Tetragonal RhPtAg from first principles

The starting structure is a calculated one from the Alexandria database (agm001010360).

Structure relaxed by r2SCAN in our DFT code. Relaxed separately: PBEsol (our DFT code), the machine-learned potential PET-OMAD-S and the hybrid HSE06 (our DFT code).

Computing times, on virtual CPUs of a shared AMD EPYC server
Method | k-points | One run
r2SCAN (our DFT code) | 14×14×3 | 43 s on 1 CPU
r2SCAN (VASP) | 14×14×3 | not given
PBEsol (our DFT code) | 14×14×3 | 33 s on 1 CPU
r2SCAN+rVV10 (VASP) | 14×14×3 | not given
MN15-L (VASP) | 14×14×3 | not given
HSE06 (our DFT code) | 13×13×3 | 32 s on 8 CPUs
HSEsol (our DFT code) | 13×13×3 | 38 s on 8 CPUs
PET-OMAD-S | n/a | under 1 s on 1 CPU
One run is the wall time to compute the 6-atom cell from scratch, at fixed geometry with those k-points, plus any analysis of its bands, orbitals and charges, which differs between methods.

HSE06 tends to make a metal's bands too wide and its moments too large, so a GGA is often nearer to measurement. The density of states is a broadened average over interpolated bands, and can be 20% or more from the value at the Fermi level itself.

Property | r2SCAN | PBEsol | PET-OMAD-S | HSE06
Formation energy (eV/atom) | −0.019 | −0.005 | −0.002 | −0.028
Bulk modulus (GPa) | n/a | 212 | 200 | 187
Density of states within 0.4 eV of E_F (states/eV per atom) | 0.90 | 0.95 | n/a | 0.58
Shear modulus (GPa) | n/a | 86 | 83 | n/a

At 0 K, PBEsol finds no imaginary vibration at the zone centre.

The crystal is tetragonal (P4/nmm). Its primitive cell in fractional coordinates:
a, b, c = 2.759, 2.759, 12.073 Å; α, β, γ = 90°, 90°, 90°
Rh 0.5 0 0.0741
Rh 0 0.5 0.9259
Ag 0.5 0 0.4098
Ag 0 0.5 0.5902
Pt 0.5 0 0.7669
Pt 0 0.5 0.2331